Relaxed structures: TiMo3Se4Te4

One point defect at a time was put into TiMo3Se4Te4: Te-on-Se antisite (site 4 of 4); Mo vacancy (site 2 of 3). The perfect cell has 36 atoms. Its lattice was held, and the atoms relaxed.

TiMo3Se4Te4 (P3m1), relaxed in r2SCAN+rVV10:
{"group": "P3m1", "cell": {"a": 3.468, "c": 27.013}, "sites": [["Mo", "1b", "1/3", "2/3", 0.138], ["Mo", "1b", "1/3", "2/3", 0.6239], ["Mo", "1c", "2/3", "1/3", 0.8714], ["Se", "1b", "1/3", "2/3", 0.3138], ["Se", "1b", "1/3", "2/3", 0.4324], ["Se", "1c", "2/3", "1/3", 0.1966], ["Se", "1c", "2/3", "1/3", 0.6824], ["Te", "1b", "1/3", "2/3", 0.804], ["Te", "1b", "1/3", "2/3", 0.9389], ["Te", "1c", "2/3", "1/3", 0.07], ["Te", "1c", "2/3", "1/3", 0.5558], ["Ti", "1c", "2/3", "1/3", 0.3729]]}

TiMo3Se4Te4 (P3m1), relaxed in rVV10:
{"group": "P3m1", "cell": {"a": 3.522, "c": 27.03}, "sites": [["Mo", "1b", "1/3", "2/3", 0.1285], ["Mo", "1c", "2/3", "1/3", 0.3764], ["Mo", "1c", "2/3", "1/3", 0.8616], ["Se", "1b", "1/3", "2/3", 0.3169], ["Se", "1b", "1/3", "2/3", 0.802], ["Se", "1c", "2/3", "1/3", 0.5668], ["Se", "1c", "2/3", "1/3", 0.6871], ["Te", "1b", "1/3", "2/3", 0.4457], ["Te", "1b", "1/3", "2/3", 0.9307], ["Te", "1c", "2/3", "1/3", 0.06], ["Te", "1c", "2/3", "1/3", 0.197], ["Ti", "1b", "1/3", "2/3", 0.6272]]}

A neutral Te-on-Se antisite (site 4 of 4) in TiMo3Se4Te4 (P3m1), 36-atom cell, relaxed in r2SCAN+rVV10:
{"group": "P31m", "cell": {"a": 6.007, "c": 27.013}, "sites": [["Mo", "1a", 0, 0, 0.1356], ["Mo", "1a", 0, 0, 0.625], ["Mo", "2b", "1/3", "2/3", 0.1354], ["Mo", "2b", "1/3", "2/3", 0.6249], ["Mo", "3c", 0, 0.3334, 0.8708], ["Se", "1a", 0, 0, 0.4328], ["Se", "2b", "1/3", "2/3", 0.3167], ["Se", "2b", "1/3", "2/3", 0.4363], ["Se", "3c", 0, 0.3335, 0.6834], ["Se", "3c", 0, 0.3341, 0.1941], ["Te", "1a", 0, 0, 0.3076], ["Te", "1a", 0, 0, 0.8034], ["Te", "1a", 0, 0, 0.9381], ["Te", "2b", "1/3", "2/3", 0.8034], ["Te", "2b", "1/3", "2/3", 0.9382], ["Te", "3c", 0, 0.333, 0.5568], ["Te", "3c", 0, 0.3331, 0.0675], ["Ti", "3c", 0, 0.3397, 0.3768]]}

A neutral Te-on-Se antisite (site 4 of 4) in TiMo3Se4Te4 (P3m1), 36-atom cell, relaxed in rVV10:
{"group": "P31m", "cell": {"a": 6.1, "c": 27.03}, "sites": [["Mo", "1a", 0, 0, 0.136], ["Mo", "1a", 0, 0, 0.6248], ["Mo", "2b", "1/3", "2/3", 0.1358], ["Mo", "2b", "1/3", "2/3", 0.6246], ["Mo", "3c", 0, 0.3334, 0.8709], ["Se", "1a", 0, 0, 0.4332], ["Se", "2b", "1/3", "2/3", 0.3158], ["Se", "2b", "1/3", "2/3", 0.4369], ["Se", "3c", 0, 0.3335, 0.6841], ["Se", "3c", 0, 0.3342, 0.1954], ["Te", "1a", 0, 0, 0.3066], ["Te", "1a", 0, 0, 0.8024], ["Te", "1a", 0, 0, 0.9393], ["Te", "2b", "1/3", "2/3", 0.8024], ["Te", "2b", "1/3", "2/3", 0.9394], ["Te", "3c", 0, 0.3329, 0.5555], ["Te", "3c", 0, 0.3331, 0.0668], ["Ti", "3c", 0, 0.3399, 0.3767]]}

A neutral Mo vacancy (site 2 of 3) in TiMo3Se4Te4 (P3m1), 36-atom cell, spin-polarized, relaxed in r2SCAN+rVV10:
{"group": "P31m", "cell": {"a": 6.007, "c": 27.013}, "sites": [["Mo", "1a", 0, 0, 0.1368], ["Mo", "2b", "1/3", "2/3", 0.1368], ["Mo", "2b", "1/3", "2/3", 0.6326], ["Mo", "3c", 0, 0.3351, 0.8705], ["Se", "1a", 0, 0, 0.3129], ["Se", "1a", 0, 0, 0.432], ["Se", "2b", "1/3", "2/3", 0.3128], ["Se", "2b", "1/3", "2/3", 0.4313], ["Se", "3c", 0, 0.3333, 0.1955], ["Se", "3c", 0, 0.3336, 0.6839], ["Te", "1a", 0, 0, 0.8036], ["Te", "1a", 0, 0, 0.9376], ["Te", "2b", "1/3", "2/3", 0.8028], ["Te", "2b", "1/3", "2/3", 0.9381], ["Te", "3c", 0, 0.3333, 0.0688], ["Te", "3c", 0, 0.3656, 0.5576], ["Ti", "3c", 0, 0.3331, 0.372]]}

A neutral Mo vacancy (site 2 of 3) in TiMo3Se4Te4 (P3m1), 36-atom cell, spin-polarized, relaxed in rVV10:
{"group": "P31m", "cell": {"a": 6.1, "c": 27.03}, "sites": [["Mo", "1a", 0, 0, 0.1378], ["Mo", "2b", "1/3", "2/3", 0.1377], ["Mo", "2b", "1/3", "2/3", 0.6313], ["Mo", "3c", 0, 0.3353, 0.8704], ["Se", "1a", 0, 0, 0.3125], ["Se", "1a", 0, 0, 0.4333], ["Se", "2b", "1/3", "2/3", 0.3124], ["Se", "2b", "1/3", "2/3", 0.4324], ["Se", "3c", 0, 0.3317, 0.6831], ["Se", "3c", 0, 0.3334, 0.1974], ["Te", "1a", 0, 0, 0.8025], ["Te", "1a", 0, 0, 0.9387], ["Te", "2b", "1/3", "2/3", 0.8016], ["Te", "2b", "1/3", "2/3", 0.9392], ["Te", "3c", 0, 0.3333, 0.0686], ["Te", "3c", 0, 0.3587, 0.5556], ["Ti", "3c", 0, 0.3327, 0.3724]]}
